Computed properties of Sn2HfGe3Se12 (P1)

This crystal was derived from SnGe2Se6 (C2/c) by replacing 25% of the Ge by Si in an ordered pattern, then replacing Si by Hf.

We optimised the atoms and lattice with plane-wave r2SCAN in VASP. We then ran the hybrid HSE06 (VASP) on the result. For comparison we relaxed it with PBEsol (GPAW).

Computing times, on virtual CPUs of a shared AMD EPYC server
Method | k-points | One run
r2SCAN (VASP) | 3×3×4 | not given
r2SCAN (GPAW) | 3×3×4 | 28 min on 8 CPUs
PBEsol (GPAW) | 3×3×4 | 5.2 min on 8 CPUs
TASK (GPAW) | 3×3×4 | 15 min on 8 CPUs
TPSSh (VASP) | 2×2×2 | not given
HSE06 (VASP) | 2×2×2 | not given
One run is the wall time to compute the 18-atom cell from scratch, at fixed geometry with those k-points, plus any analysis of its bands, orbitals and charges, which differs between methods.

The crystal is triclinic, P1 (No. 1), with a = 6.405 Å, b = 9.600 Å, c = 9.652 Å, α = 81.8°, β = 72.6°, γ = 71.8°. Its sites are Hf (0.426, 0.171, 0.620); Ge (0.560, 0.801, 0.371), (0.211, 0.626, 0.216), (0.762, 0.370, 0.783); Se (0.443, 0.964, 0.186), (0.597, 0.016, 0.820), (0.909, 0.194, 0.957), (0.100, 0.800, 0.030), (0.748, 0.161, 0.390), (0.295, 0.903, 0.595), (0.207, 0.395, 0.156), (0.799, 0.587, 0.850), (0.051, 0.308, 0.563), (0.916, 0.726, 0.425), (0.534, 0.578, 0.307), (0.414, 0.407, 0.730); Sn (0.569, 0.195, 0.182), (0.459, 0.796, 0.819).

Band gap (eV): r2SCAN gives 1.55, HSE06 gives 2.08, PBEsol gives 1.02
Formation energy (eV/atom): r2SCAN gives −0.445, PBEsol gives −0.330
Volume per atom (Å³): r2SCAN gives 29.84, PBEsol gives 28.07
Harmonic-mean electron mass (m_e): r2SCAN gives 1.730, PBEsol gives 1.090

In r2SCAN the gap is nearly direct; the valence edge is mainly Se p.

At 0 K, the machine-learned potential MACE-MPA-0 finds no imaginary vibration in a supercell of 36 atoms.